Relaxed structures: HfZrO4

One point defect at a time was put into HfZrO4: O vacancy (next to 1 Hf and 2 Zr); O vacancy (next to 2 Hf and 1 Zr); Hf vacancy. The perfect cell has 24 atoms. Its lattice was held, and the atoms relaxed.

A neutral O vacancy (next to 1 Hf and 2 Zr) in HfZrO4 (Cmmm), 24-atom cell, relaxed in PBE (VASP):
{"group": "Imm2", "cell": {"a": 6.911, "b": 12.98, "c": 6.896}, "sites": [["Hf", "2a", 0, 0, 0.5017], ["Hf", "2b", 0, 0.5, 0.4998], ["Hf", "4d", 0, 0.2501, 0.4998], ["O", "2a", 0, 0, 0.1966], ["O", "2a", 0, 0, 0.804], ["O", "2b", 0, 0.5, 0.8101], ["O", "4d", 0, 0.2487, 0.1961], ["O", "4d", 0, 0.2495, 0.8028], ["O", "8e", 0.1923, 0.3762, 0.4971], ["O", "8e", 0.1942, 0.1256, 0.5008], ["Zr", "4d", 0, 0.1247, 0.9987], ["Zr", "4d", 0, 0.3746, 0.0032]]}

A neutral O vacancy (next to 2 Hf and 1 Zr) in HfZrO4 (Cmmm), 24-atom cell, relaxed in PBE (VASP):
{"group": "Imm2", "cell": {"a": 6.896, "b": 12.98, "c": 6.911}, "sites": [["Hf", "4d", 0, 0.1244, 0.4989], ["Hf", "4d", 0, 0.3739, 0.5021], ["O", "2a", 0, 0, 0.3051], ["O", "2a", 0, 0, 0.6921], ["O", "2b", 0, 0.5, 0.6815], ["O", "4d", 0, 0.2482, 0.3065], ["O", "4d", 0, 0.2492, 0.6931], ["O", "8e", 0.1952, 0.3766, 0.0019], ["O", "8e", 0.1968, 0.1258, 0.9989], ["Zr", "2a", 0, 0, 0.9965], ["Zr", "2b", 0, 0.5, 0.0122], ["Zr", "4d", 0, 0.2502, 0.0015]]}

A neutral Hf vacancy in HfZrO4 (Cmmm), 24-atom cell, spin-polarized, relaxed in PBE (VASP):
23
Lattice="6.896 0 0 0 -6.9112 0 -3.448 3.4556 -6.4898" pbc="T T T"
O 3.44 -1.287 -6.433
Zr -0.008 -0.252 -6.409
O -2.258 -3.5 -4.851
O 2.242 -3.5 -4.851
O -1.365 0.038 -4.869
O 1.348 0.038 -4.869
Hf 3.44 0.12 -4.884
O 3.44 -1.292 -3.323
Zr -0.008 0.003 -3.282
Zr 3.44 -3.343 -3.182
O 3.44 1.391 -3.235
O -0.008 -2.005 -3.07
O -0.008 -4.872 -2.975
Hf -0.008 -3.371 -1.66
O 2.078 -3.508 -1.573
O 4.802 -3.508 -1.573
O 1.358 0.02 -1.64
O 5.521 0.02 -1.64
Hf 3.44 0.056 -1.626
O 3.44 -1.65 -0.488
O 3.44 -5.661 -0.064
Zr -0.008 -6.819 -0.049
O 6.888 -2.053 -0.002
